MgNbVO6 (Cm)

MgNbVO6 was derived from MgV2O6 (C2/m) by replacing 50% of the V by Ta in an ordered pattern, then replacing Ta by Nb.

Structure relaxed by HSE06 in the program VASP. Also run on that structure: RPA@r2SCAN (VASP). Relaxed separately: r2SCAN (VASP).

Computing times, on virtual CPUs of a shared Intel Xeon server
Method | k-points | One run
HSE06 (VASP) | 4×4×3 | 9.2 min on 16 CPUs
r2SCAN (VASP) | 7×7×4 | 3.4 min on 2 CPUs
MVS (VASP) | 7×7×4 | 4.6 min on 1 CPU
mBJ (VASP) | 7×7×4 | 27 min on 1 CPU
B3PW91 (VASP) | 4×4×2 | 3.6 min on 12 CPUs
RPA@r2SCAN (VASP) | n/a | 75 min on 16 CPUs
One run is the wall time to compute the 9-atom cell from scratch, at fixed geometry with those k-points, plus any analysis of its bands, orbitals and charges, which differs between methods. Semilocal runs correct the energies, forces and stresses of HSE06 (VASP) for a coarse k-mesh, and a single run's time leaves them out. The RPA's time for a cell covers about twenty starts of its program, on the primitive cell and several k-meshes, which count as one run.

The RPA's numerical error is about 5 meV per atom in a crystal with a clear gap and 15 in one without, or at times three times that, so it doesn't resolve smaller differences. The HSE06 k-mesh is coarse, which can put its gap about 0.05 eV off.

The crystal is monoclinic (Cm). Its primitive cell in POSCAR format:
MgNbVO6
1.0
4.7523 -1.8064 -0.0651
4.7523 1.8064 -0.0651
-2.618 0 6.1658
O Mg Nb V
6 1 1 1
Direct
0.0234 0.0234 0.722
0.9698 0.9698 0.2928
0.3062 0.3062 0.4227
0.6944 0.6944 0.5525
0.3535 0.3535 0.9001
0.6633 0.6633 0.1152
0.9919 0.9919 0.9999
0.185 0.185 0.6459
0.8125 0.8125 0.3488

Mg has 6 O at 2.00 to 2.35 Å; Nb has 6 O at 1.80 to 2.42 Å; V has 5 O at 1.63 to 2.09 Å.

Property | HSE06 | r2SCAN | RPA@r2SCAN
Band gap (eV) | 4.14 | 2.81 | n/a
Formation energy (eV/atom) | −2.678 | −2.824 | −2.656
Volume per atom (Å³) | 11.69 | 11.66 | n/a
Harmonic-mean hole mass (m_e) | 2.02 | 2.06 | n/a

In HSE06 the gap is nearly direct. mBJ in the program VASP disagrees on the harmonic-mean hole mass, giving 2.63 m_e.

At 0 K, the machine-learned potential PET-OMat-S finds no imaginary vibration in a supercell of 72 atoms.